Relaxed structures: PbSiCSn

Hydrostatic pressure was applied to PbSiCSn. The atoms and the lattice relaxed at each pressure.

PbSiCSn (P3m1), unstable to distortion according to a learned potential, relaxed in rev-vdW-DF2 (VASP):
{"group": "P3m1", "cell": {"a": 3.353, "c": 26.488}, "sites": [["C", "1a", 0, 0, 0.1351], ["C", "1c", "2/3", "1/3", 0.0164], ["C", "1c", "2/3", "1/3", 0.6998], ["Pb", "1a", 0, 0, 0.545], ["Pb", "1a", 0, 0, 0.888], ["Pb", "1c", "2/3", "1/3", 0.3059], ["Si", "1a", 0, 0, 0.2042], ["Si", "1a", 0, 0, 0.9945], ["Si", "1c", "2/3", "1/3", 0.7678], ["Sn", "1a", 0, 0, 0.6638], ["Sn", "1c", "2/3", "1/3", 0.1009], ["Sn", "1c", "2/3", "1/3", 0.4286]]}

PbSiCSn (P3m1), at 1.5 GPa, relaxed in rev-vdW-DF2 (VASP):
{"group": "P3m1", "cell": {"a": 3.332, "c": 26.125}, "sites": [["C", "1a", 0, 0, 0.1358], ["C", "1c", "2/3", "1/3", 0.0155], ["C", "1c", "2/3", "1/3", 0.7008], ["Pb", "1a", 0, 0, 0.5447], ["Pb", "1a", 0, 0, 0.8859], ["Pb", "1c", "2/3", "1/3", 0.3053], ["Si", "1a", 0, 0, 0.2056], ["Si", "1a", 0, 0, 0.9935], ["Si", "1c", "2/3", "1/3", 0.7696], ["Sn", "1a", 0, 0, 0.6641], ["Sn", "1c", "2/3", "1/3", 0.1009], ["Sn", "1c", "2/3", "1/3", 0.4284]]}

PbSiCSn (P3m1), at 3 GPa, relaxed in rev-vdW-DF2 (VASP):
{"group": "P3m1", "cell": {"a": 3.312, "c": 25.856}, "sites": [["C", "1a", 0, 0, 0.1364], ["C", "1c", "2/3", "1/3", 0.0151], ["C", "1c", "2/3", "1/3", 0.7011], ["Pb", "1a", 0, 0, 0.5441], ["Pb", "1a", 0, 0, 0.8848], ["Pb", "1c", "2/3", "1/3", 0.3051], ["Si", "1a", 0, 0, 0.2069], ["Si", "1a", 0, 0, 0.993], ["Si", "1c", "2/3", "1/3", 0.7704], ["Sn", "1a", 0, 0, 0.6638], ["Sn", "1c", "2/3", "1/3", 0.1011], ["Sn", "1c", "2/3", "1/3", 0.4281]]}

PbSiCSn (P3m1), at 4.5 GPa, relaxed in rev-vdW-DF2 (VASP):
{"group": "P3m1", "cell": {"a": 3.292, "c": 25.635}, "sites": [["C", "1a", 0, 0, 0.137], ["C", "1c", "2/3", "1/3", 0.0148], ["C", "1c", "2/3", "1/3", 0.7013], ["Pb", "1a", 0, 0, 0.5437], ["Pb", "1a", 0, 0, 0.884], ["Pb", "1c", "2/3", "1/3", 0.3052], ["Si", "1a", 0, 0, 0.2078], ["Si", "1a", 0, 0, 0.9925], ["Si", "1c", "2/3", "1/3", 0.771], ["Sn", "1a", 0, 0, 0.6635], ["Sn", "1c", "2/3", "1/3", 0.1012], ["Sn", "1c", "2/3", "1/3", 0.428]]}
